Relaxed structures: Sc4AuSe3

Films of Sc4AuSe3 were cut with (010) or (110) faces. Each has the bulk's composition, and bare surfaces. Indices refer to the conventional cell of the ordered crystal (P2/c). The in-plane lattice was held at the bulk's, and all atoms relaxed.

The (010) surface of Sc4AuSe3 (P2/c), 7.7 Å film, relaxed in r2SCAN:
16
Lattice="6.6183 0.008 0 -2.2661 6.4591 0 0 0 18.8833" pbc="T T F"
Au 4.964 0.006 6.393
Se 0.522 3.232 6.351
Sc 2.584 1.648 6.889
Sc -1.541 4.815 6.889
Sc -0.544 1.582 8.288
Sc 1.587 4.881 8.288
Se 3.831 3.236 8.616
Se 1.655 0.002 8.69
Se 4.964 0.006 10.193
Se 0.522 3.232 10.267
Sc 2.765 1.586 10.595
Sc 4.896 4.885 10.595
Sc 5.893 1.652 11.995
Sc 1.769 4.819 11.995
Au 1.655 0.002 12.49
Se 3.831 3.236 12.533

The (010) surface of Sc4AuSe3 (P2/c), 7.7 Å film, relaxed in PBEsol:
16
Lattice="6.5385 -0.0001 0 -2.2466 6.3775 0 0 0 18.8833" pbc="T T F"
Au 4.904 0 6.445
Se 0.511 3.189 6.355
Sc 2.559 1.641 6.911
Sc -1.536 4.736 6.911
Sc -0.527 1.604 8.338
Sc 1.55 4.773 8.338
Se 3.781 3.189 8.618
Se 1.635 0 8.688
Se 4.904 0 10.196
Se 0.511 3.189 10.265
Sc 2.742 1.604 10.546
Sc 4.819 4.773 10.546
Sc 5.828 1.641 11.973
Sc 1.733 4.736 11.973
Au 1.635 0 12.439
Se 3.781 3.189 12.528

The (110) surface of Sc4AuSe3 (P2/c), 9.8 Å film, relaxed in r2SCAN:
32
Lattice="6.6183 0.0051 0 -2.2661 10.1183 0 0 0 21.6653" pbc="T T F"
Se 0.667 5.699 6.309
Au 4.981 0.701 6.46
Sc 1.685 8.126 6.831
Sc -0.341 3.292 6.908
Se 1.828 2.195 7.624
Se 3.966 7.297 7.558
Sc -1.823 9.931 7.883
Sc 2.642 4.874 7.991
Sc -0.497 6.247 8.778
Sc 3.931 1.197 8.901
Se 4.897 3.764 9.032
Se 0.465 8.843 8.997
Sc 2.765 7.768 10.144
Sc 0.579 2.783 10.176
Se 6.097 0.222 10.299
Au 1.526 5.328 10.395
Au 5.101 6.645 11.27
Se 2.797 1.633 11.366
Sc 3.863 4.206 11.521
Sc -0.57 9.185 11.489
Se 1.73 8.21 12.634
Se -0.455 3.125 12.669
Sc 4.963 0.658 12.765
Sc 0.506 5.721 12.887
Sc 3.986 7.099 13.674
Sc 1.833 2.037 13.783
Se -1.819 9.774 14.042
Se 2.661 4.676 14.108
Sc 4.943 3.848 14.834
Sc 0.351 8.676 14.757
Au 3.913 1.154 15.205
Se -0.658 6.269 15.357

The (110) surface of Sc4AuSe3 (P2/c), 9.8 Å film, relaxed in PBEsol:
32
Lattice="6.5385 -0.0001 0 -2.2466 9.9763 0 0 0 21.6653" pbc="T T F"
Se 0.641 5.638 6.338
Au 4.934 0.708 6.552
Sc 1.6 8.046 6.849
Sc -0.367 3.277 6.936
Se 1.786 2.181 7.641
Se 3.865 7.21 7.563
Sc -1.722 9.748 7.944
Sc 2.616 4.801 8
Sc -0.55 6.185 8.724
Sc 3.832 1.208 8.977
Se 4.835 3.724 9.069
Se 0.481 8.701 9.058
Sc 2.746 7.669 10.138
Sc 0.566 2.71 10.164
Se 6.029 0.208 10.282
Au 1.436 5.283 10.399
Au -1.437 6.515 11.267
Se 2.756 1.614 11.383
Sc 3.793 4.129 11.527
Sc -0.566 9.088 11.501
Se -0.481 3.098 12.607
Se 1.703 8.075 12.596
Sc 4.953 0.614 12.688
Sc 0.55 5.614 12.941
Sc 1.722 2.05 13.721
Sc 3.923 6.997 13.665
Se -1.786 9.618 14.024
Se 2.673 4.588 14.103
Sc 0.367 8.521 14.729
Sc 4.939 3.753 14.816
Au 3.851 1.114 15.113
Se -0.641 6.16 15.327
